Relaxed structures: C4H3BrN2

In C4H3BrN2, every Br atom was replaced by Cl or I. Each began in the structure of C4H3BrN2, and the atoms and the lattice relaxed within its symmetry.

C4H3BrN2 (P21/c), relaxed in rVV10:
{"group": "P2_1/c", "cell": {"a": 6.055, "b": 12.606, "c": 7.17, "beta": 118.01}, "sites": [["Br", "4e", 0.0779, 0.5514, 0.785], ["C", "4e", 0.1478, 0.7227, 0.319], ["C", "4e", 0.2616, 0.6804, 0.8233], ["C", "4e", 0.4951, 0.1816, 0.6509], ["C", "4e", 0.4994, 0.6368, 0.3559], ["H", "4e", 0.0391, 0.219, 0.1936], ["H", "4e", 0.3939, 0.1085, 0.643], ["H", "4e", 0.4031, 0.0623, 0.1324], ["N", "4e", 0.2676, 0.6305, 0.335], ["N", "4e", 0.3753, 0.2264, 0.1347]]}

C4H3ClN2 (P21/c), relaxed in rVV10:
{"group": "P2_1/c", "cell": {"a": 6.039, "b": 11.958, "c": 6.989, "beta": 115.53}, "sites": [["C", "4e", 0.1747, 0.7141, 0.3331], ["C", "4e", 0.2761, 0.6805, 0.8358], ["C", "4e", 0.4607, 0.1341, 0.1183], ["C", "4e", 0.4808, 0.1747, 0.6364], ["Cl", "4e", 0.0977, 0.5612, 0.8006], ["H", "4e", 0.013, 0.2063, 0.1837], ["H", "4e", 0.3515, 0.0584, 0.0963], ["H", "4e", 0.3912, 0.0948, 0.6326], ["N", "4e", 0.3075, 0.6205, 0.3562], ["N", "4e", 0.3484, 0.2318, 0.1136]]}

C4H3IN2 (P21/c), held on the lattice of C4H3BrN2, relaxed in rVV10:
{"group": "P2_1/c", "cell": {"a": 6.056, "b": 12.605, "c": 7.17, "beta": 118.01}, "sites": [["C", "4e", 0.1645, 0.7168, 0.3307], ["C", "4e", 0.2855, 0.6885, 0.8342], ["C", "4e", 0.4741, 0.195, 0.6456], ["C", "4e", 0.4954, 0.124, 0.1398], ["H", "4e", 0.0218, 0.2155, 0.1798], ["H", "4e", 0.3673, 0.1242, 0.6409], ["H", "4e", 0.4071, 0.0475, 0.1314], ["I", "4e", 0.0838, 0.5464, 0.7887], ["N", "4e", 0.2744, 0.6226, 0.3432], ["N", "4e", 0.3633, 0.2109, 0.1322]]}
